Monoclinic HfGeSiS6 from first principles

HfGeSiS6 was derived from SnGeSiO6 (P2; itself made from SiO2 by substitution) by replacing Sn by Hf, then replacing O by S.

Method
We optimised the atoms and lattice with plane-wave PBE in VASP, keeping the symmetry. We then ran the hybrid HSE06@PBE (GPAW) and SCAN (VASP) on the result. For comparison we relaxed it with the machine-learned potential MACE-MPA-0.

Computing times, on virtual CPUs of a shared server
Method | k-points | One run
PBE (VASP) | 4×3×4 | not given
SCAN (VASP) | 4×3×4 | not given
HSE06@PBE (GPAW) | 2×2×2 | 84 s on 4 CPUs
MACE-MPA-0 | n/a | under 1 s on 1 CPU
One run is the wall time to compute the 9-atom cell from scratch, at fixed geometry with those k-points, plus any analysis of its bands, orbitals and charges, which differs between methods.

A machine-learned potential finds that this structure, once disturbed, distorts and gains at least 120 meV per atom. The formation energy's elemental references include the S8 molecule.

Structure
The crystal is monoclinic (P2). Its primitive cell in POSCAR format:
HfGeSiS6
1.0
6.9094 0 0.1315
0 7.4808 0
-3.3307 0 5.6231
S Si Ge Hf
6 1 1 1
Direct
0.7897 0.5129 0.6241
0.1951 0.1634 0.8476
0.6517 0.821 0.8254
0.2103 0.5129 0.3759
0.8049 0.1634 0.1524
0.3483 0.821 0.1746
0.5 0.6756 0.5
0.5 0.9913 0
0 0.3385 0.5

Hf has 4 S at 2.37 to 2.38 Å; Si has 4 S at 2.13 to 2.15 Å; Ge has 4 S at 2.24 to 2.28 Å.

Properties
Band gap (eV): PBE gives 1.46, HSE06@PBE gives 2.44, SCAN gives 1.71
Formation energy (eV/atom): PBE gives −0.536, MACE-MPA-0 gives −0.517
Volume per atom (Å³): PBE gives 32.66, MACE-MPA-0 gives 32.34

In PBE the gap is indirect; the valence edge is mainly S p.

Stability
At 0 K, MACE-MPA-0 finds it unstable, with imaginary vibration at the zone centre (down to 78i cm⁻¹).